Computed properties of HfZrTaSe6 (R3)

This crystal was derived from Zr2TaSe6 (R-3; itself made from ZrSe2 by substitution) by replacing 50% of the Zr by Hf in an ordered pattern.

Method
r2SCAN+D3(BJ): meta-GGA DFT (VASP), gave the structure
HSE06+D3(BJ): hybrid DFT (VASP), at the r2SCAN+D3(BJ) geometry
rev-vdW-DF2: plane-wave DFT (VASP), relaxed for itself

Computing times, on virtual CPUs of a shared Intel Xeon server
Method | k-points | One run
r2SCAN+D3(BJ) (VASP) | 6×6×6 | not given
r2SCAN+D3(BJ) (GPAW) | 6×6×6 | 3.4 min on 8 CPUs
rev-vdW-DF2 (VASP) | 6×6×6 | not given
r2SCAN+rVV10 (VASP) | 6×6×6 | not given
MS-B86bl (VASP) | 6×6×6 | not given
HSE06+D3(BJ) (VASP) | 6×6×6 | not given
HSE12s (VASP) | 6×6×6 | not given
One run is the wall time to compute the 9-atom cell from scratch, at fixed geometry with those k-points, plus any analysis of its bands, orbitals and charges, which differs between methods. HSE06+D3(BJ) (VASP) takes its exact exchange from every second k-point along each axis.

HSE06+D3(BJ) tends to make a metal's bands too wide and its moments too large, so a GGA is often nearer to measurement. The density of states is a broadened average over interpolated bands, and can be 20% or more from the value at the Fermi level itself. The k-mesh alone can make changes of about 3% in the density of states, so its trend here is hardly resolved.

Structure
data_HfZrTaSe6
_symmetry_space_group_name_H-M 'R3'
_symmetry_Int_Tables_number 146
_cell_length_a 6.341
_cell_length_b 6.341
_cell_length_c 18.613
_cell_angle_alpha 90
_cell_angle_beta 90
_cell_angle_gamma 120
loop_
_atom_site_label
_atom_site_fract_x
_atom_site_fract_y
_atom_site_fract_z
Se1 0.3296 0.3399 0.2523
Se2 0.0104 0.3396 0.081
Hf1 0 0 0.1668
Zr1 0 0 0.8333
Ta1 0 0 0.4999

Properties
Formation energy (eV/atom): r2SCAN+D3(BJ) gives −1.319, rev-vdW-DF2 gives −1.147
Volume per atom (Å³): r2SCAN+D3(BJ) gives 24.00, rev-vdW-DF2 gives 23.68
Density of states within 0.4 eV of E_F (states/eV per atom): r2SCAN+D3(BJ) gives 0.38, HSE06+D3(BJ) gives 0.32, rev-vdW-DF2 gives 0.39

It has no band gap in r2SCAN+D3(BJ), and the states at the Fermi level are mainly Ta d and Zr d. It has none in HSE06+D3(BJ) or HSE12s either.